Relaxed structures: Au9AgIn2

In Au9AgIn2, one Au atom in 18 (site 2 of 4) was replaced by Co, Ni or Pd. All runs used one cell of 24 atoms, in which the atoms and the lattice relaxed.

Co substituting for Au (site 2 of 4) in Au9AgIn2 (P4/mmm), 1 in 18, spin-polarized, relaxed in r2SCAN:
{"group": "Fmmm", "cell": {"a": 8.219, "b": 8.294, "c": 25.142}, "sites": [["Ag", "8c", 0, 0.25, 0.25], ["Au", "4a", 0, 0, 0], ["Au", "8d", 0.25, 0, 0.25], ["Au", "8e", 0.25, 0.25, 0], ["Au", "8i", 0, 0, 0.1655], ["Au", "8i", 0, 0, 0.3305], ["Au", "16j", 0.25, 0.25, 0.1679], ["Au", "16n", 0.2417, 0, 0.4186], ["Co", "4b", 0, 0, 0.5], ["In", "16m", 0, 0.248, 0.4158]]}

Co substituting for Au (site 2 of 4) in Au9AgIn2 (P4/mmm), 1 in 18, spin-polarized, relaxed in PBEsol:
{"group": "Fmmm", "cell": {"a": 8.263, "b": 8.279, "c": 24.22}, "sites": [["Ag", "8c", 0, 0.25, 0.25], ["Au", "4a", 0, 0, 0], ["Au", "8d", 0.25, 0, 0.25], ["Au", "8e", 0.25, 0.25, 0], ["Au", "8i", 0, 0, 0.1647], ["Au", "8i", 0, 0, 0.3306], ["Au", "16j", 0.25, 0.25, 0.1675], ["Au", "16n", 0.2441, 0, 0.4186], ["Co", "4b", 0, 0, 0.5], ["In", "16m", 0, 0.2425, 0.4175]]}

Ni substituting for Au (site 2 of 4) in Au9AgIn2 (P4/mmm), 1 in 18, relaxed in r2SCAN:
{"group": "Fmmm", "cell": {"a": 8.268, "b": 8.285, "c": 24.888}, "sites": [["Ag", "8d", 0.25, 0, 0.25], ["Au", "4a", 0, 0, 0], ["Au", "8c", 0, 0.25, 0.25], ["Au", "8e", 0.25, 0.25, 0], ["Au", "8i", 0, 0, 0.1641], ["Au", "8i", 0, 0, 0.3305], ["Au", "16j", 0.25, 0.25, 0.1675], ["Au", "16m", 0, 0.2406, 0.4196], ["In", "16n", 0.2451, 0, 0.4169], ["Ni", "4b", 0, 0, 0.5]]}

Ni substituting for Au (site 2 of 4) in Au9AgIn2 (P4/mmm), 1 in 18, relaxed in PBEsol:
{"group": "Fmmm", "cell": {"a": 8.2, "b": 8.236, "c": 24.544}, "sites": [["Ag", "8d", 0.25, 0, 0.25], ["Au", "4a", 0, 0, 0], ["Au", "8c", 0, 0.25, 0.25], ["Au", "8e", 0.25, 0.25, 0], ["Au", "8i", 0, 0, 0.1652], ["Au", "8i", 0, 0, 0.3308], ["Au", "16j", 0.25, 0.25, 0.1676], ["Au", "16m", 0, 0.2438, 0.4188], ["In", "16n", 0.2439, 0, 0.417], ["Ni", "4b", 0, 0, 0.5]]}

Pd substituting for Au (site 2 of 4) in Au9AgIn2 (P4/mmm), 1 in 18, relaxed in r2SCAN:
{"group": "Fmmm", "cell": {"a": 8.223, "b": 8.349, "c": 25.044}, "sites": [["Ag", "8d", 0.25, 0, 0.25], ["Au", "4a", 0, 0, 0], ["Au", "8c", 0, 0.25, 0.25], ["Au", "8e", 0.25, 0.25, 0], ["Au", "8i", 0, 0, 0.1664], ["Au", "8i", 0, 0, 0.331], ["Au", "16j", 0.25, 0.25, 0.1682], ["Au", "16m", 0, 0.2483, 0.0828], ["In", "16n", 0.2422, 0, 0.416], ["Pd", "4b", 0, 0, 0.5]]}

Pd substituting for Au (site 2 of 4) in Au9AgIn2 (P4/mmm), 1 in 18, relaxed in PBEsol:
{"group": "Fmmm", "cell": {"a": 8.164, "b": 8.274, "c": 24.747}, "sites": [["Ag", "8d", 0.25, 0, 0.25], ["Au", "4a", 0, 0, 0], ["Au", "8c", 0, 0.25, 0.25], ["Au", "8e", 0.25, 0.25, 0], ["Au", "8i", 0, 0, 0.167], ["Au", "8i", 0, 0, 0.331], ["Au", "16j", 0.25, 0.25, 0.1683], ["Au", "16m", 0, 0.248, 0.0831], ["In", "16n", 0.2427, 0, 0.416], ["Pd", "4b", 0, 0, 0.5]]}
